Relaxed structures: YRh3C

A uniaxial stress strained YRh3C along [111]. Positive strain is tensile. Indices refer to the conventional cell of the ordered crystal (Pm-3m). The atoms and the rest of the lattice relaxed, so that the only stress is the imposed one.

YRh3C (Pm-3m), -1.5% uniaxial strain along [111], relaxed in PBEsol (VASP):
{"group": "R-3m", "cell": {"a": 5.859, "c": 7.032}, "sites": [["C", "3b", 0, 0, 0.5], ["Rh", "9e", 0, 0.5, 0], ["Y", "3a", 0, 0, 0]]}

YRh3C (Pm-3m), +1.5% uniaxial strain along [111], relaxed in PBEsol (VASP):
{"group": "R-3m", "cell": {"a": 5.801, "c": 7.246}, "sites": [["C", "3b", 0, 0, 0.5], ["Rh", "9e", 0, 0.5, 0], ["Y", "3a", 0, 0, 0]]}

YRh3C (Pm-3m), +3% uniaxial strain along [111], relaxed in PBEsol (VASP):
{"group": "R-3m", "cell": {"a": 5.776, "c": 7.353}, "sites": [["C", "3b", 0, 0, 0.5], ["Rh", "9e", 0, 0.5, 0], ["Y", "3a", 0, 0, 0]]}

YRh3C (Pm-3m), +3% uniaxial strain along [111], other dimensions held, relaxed in PBEsol (VASP):
{"group": "R-3m", "cell": {"a": 5.829, "c": 7.353}, "sites": [["C", "3b", 0, 0, 0.5], ["Rh", "9e", 0, 0.5, 0], ["Y", "3a", 0, 0, 0]]}
